Relaxed structures: CoNi2Si6

Films of CoNi2Si6 with (100) faces were cut to different thicknesses. Each has the bulk's composition, and bare surfaces. Indices refer to the conventional cell of the ordered crystal (I4/mmm). On the cubic axes of the simpler crystal in which Co and Ni aren't told apart, (100) is of the type {110}. The in-plane lattice was held at the bulk's, and all atoms relaxed.

The (100) surface of CoNi2Si6 (C2/m), 3.8 Å film, relaxed in r2SCAN (VASP):
18
Lattice="3.7747 0.0017 0 -0.0007 16.0494 0 0 0 14.8949" pbc="T T F"
Ni 1.884 2.662 6.427
Co 1.884 8.024 6.415
Ni 1.884 13.387 6.427
Si 3.772 6.642 6.55
Si 3.771 9.408 6.55
Si 3.772 1.241 6.594
Si 3.771 4.099 6.568
Si 3.771 11.951 6.568
Si 3.771 14.809 6.594
Si 1.884 1.383 8.345
Si 1.884 3.925 8.327
Si 1.884 6.784 8.301
Si 1.884 9.264 8.301
Si 1.883 12.123 8.327
Si 1.884 14.666 8.345
Co 3.772 0 8.48
Ni 3.772 5.363 8.468
Ni 3.771 10.687 8.468

The (100) surface of CoNi2Si6 (C2/m), 3.8 Å film, relaxed in PBEsol (VASP):
18
Lattice="3.7824 0.0006 0 -0.0053 16.039 0 0 0 14.8949" pbc="T T F"
Ni 1.887 2.661 6.435
Co 1.885 8.018 6.426
Ni 1.884 13.375 6.435
Si 3.777 6.65 6.546
Si 3.776 9.387 6.546
Si 3.779 1.257 6.591
Si 3.778 4.082 6.563
Si 3.775 11.956 6.563
Si 3.774 14.781 6.591
Si 1.888 1.367 8.349
Si 1.887 3.936 8.332
Si 1.886 6.761 8.303
Si 1.885 9.276 8.304
Si 1.884 12.101 8.332
Si 1.883 14.669 8.349
Co 3.779 -0.001 8.468
Ni 3.778 5.356 8.46
Ni 3.776 10.681 8.46

The (100) surface of CoNi2Si6 (C2/m), 5.7 Å film, relaxed in r2SCAN (VASP):
27
Lattice="3.7747 0.0017 0 -0.0007 16.0494 0 0 0 16.7861" pbc="T T F"
Si 3.77 4.093 6.432
Si 3.77 11.956 6.432
Si 3.771 1.262 6.481
Ni 1.883 2.678 6.525
Si 3.771 6.641 6.49
Co 1.883 8.024 6.534
Si 3.77 9.408 6.49
Ni 1.883 13.369 6.525
Si 3.77 14.787 6.481
Si 1.883 1.306 8.393
Si 1.884 4.008 8.393
Ni 3.771 5.332 8.393
Si 1.883 6.722 8.393
Si 1.883 9.325 8.393
Ni 3.77 10.717 8.393
Si 1.882 12.039 8.393
Si 1.883 14.742 8.393
Co 3.77 16.049 8.393
Si 3.771 1.262 10.305
Ni 1.883 2.678 10.261
Si 3.771 6.641 10.296
Co 1.883 8.024 10.252
Si 3.77 9.408 10.296
Ni 1.883 13.369 10.261
Si 3.77 14.787 10.305
Si 3.77 4.093 10.354
Si 3.77 11.956 10.354

The (100) surface of CoNi2Si6 (C2/m), 5.7 Å film, relaxed in PBEsol (VASP):
27
Lattice="3.7824 0.0006 0 -0.0053 16.039 0 0 0 16.7861" pbc="T T F"
Si 3.777 4.056 6.44
Si 3.774 11.981 6.44
Si 3.778 1.289 6.489
Ni 1.886 2.673 6.526
Si 3.776 6.664 6.505
Co 1.884 8.018 6.544
Si 3.775 9.373 6.505
Ni 1.883 13.363 6.527
Si 3.774 14.748 6.489
Si 1.887 1.309 8.393
Si 1.886 3.993 8.393
Ni 3.776 5.321 8.393
Si 1.885 6.71 8.393
Si 1.884 9.326 8.393
Ni 3.775 10.715 8.393
Si 1.883 12.043 8.393
Si 1.882 14.726 8.393
Co 3.773 16.038 8.393
Co 1.884 8.018 10.242
Si 3.778 1.289 10.297
Ni 1.886 2.673 10.259
Si 3.777 4.056 10.346
Si 3.776 6.664 10.281
Si 3.775 9.373 10.281
Si 3.774 11.981 10.346
Ni 1.883 13.363 10.26
Si 3.774 14.748 10.297

The (100) surface of CoNi2Si6 (C2/m), 7.6 Å film, relaxed in r2SCAN (VASP):
36
Lattice="3.7747 0.0017 0 -0.0007 16.0494 0 0 0 18.6773" pbc="T T F"
Ni 1.882 2.668 6.448
Ni 1.882 13.379 6.448
Si 3.769 1.23 6.484
Si 3.769 4.123 6.475
Si 3.769 6.628 6.518
Co 1.882 8.023 6.498
Si 3.769 9.42 6.518
Si 3.77 11.925 6.475
Si 3.769 14.819 6.484
Si 1.882 1.315 8.334
Si 1.882 3.996 8.297
Si 1.882 6.73 8.345
Si 1.882 9.316 8.345
Si 1.881 12.051 8.297
Si 1.882 14.732 8.334
Ni 3.769 5.33 8.493
Ni 3.769 10.718 8.493
Co 3.769 16.049 8.461
Ni 1.882 2.693 10.184
Co 1.882 8.023 10.216
Ni 1.882 13.354 10.184
Si 3.77 1.292 10.332
Si 3.77 6.708 10.343
Si 3.769 9.34 10.343
Si 3.769 14.756 10.332
Si 3.769 4.027 10.381
Si 3.769 12.021 10.381
Si 1.882 1.395 12.159
Si 1.883 3.899 12.203
Ni 3.77 5.355 12.23
Si 1.882 6.793 12.193
Si 1.882 9.253 12.193
Ni 3.769 10.693 12.23
Si 1.881 12.147 12.203
Si 1.882 14.652 12.159
Co 3.769 16.049 12.179

The (100) surface of CoNi2Si6 (C2/m), 7.6 Å film, relaxed in PBEsol (VASP):
36
Lattice="3.7824 0.0006 0 -0.0053 16.039 0 0 0 18.6773" pbc="T T F"
Ni 1.885 2.664 6.448
Ni 1.882 13.371 6.448
Si 3.777 1.239 6.479
Si 3.776 4.107 6.468
Si 3.775 6.635 6.521
Co 1.883 8.017 6.503
Si 3.774 9.4 6.521
Si 3.773 11.929 6.468
Si 3.772 14.796 6.479
Si 1.886 1.313 8.334
Si 1.885 3.994 8.298
Si 1.882 12.041 8.298
Si 1.881 14.722 8.334
Si 1.884 6.722 8.351
Si 1.883 9.313 8.351
Ni 3.776 5.325 8.489
Ni 3.774 10.711 8.489
Co 3.772 16.037 8.455
Ni 1.885 2.691 10.188
Co 1.883 8.017 10.223
Ni 1.882 13.344 10.188
Si 3.776 1.294 10.326
Si 3.775 6.703 10.343
Si 3.774 9.332 10.343
Si 3.772 14.742 10.326
Si 3.776 4.021 10.379
Si 3.773 12.014 10.379
Si 1.886 1.38 12.156
Si 1.884 3.909 12.21
Ni 3.775 5.351 12.229
Si 1.884 6.776 12.198
Si 1.883 9.259 12.198
Ni 3.774 10.684 12.229
Si 1.882 12.126 12.21
Si 1.881 14.654 12.156
Co 3.772 16.037 12.174
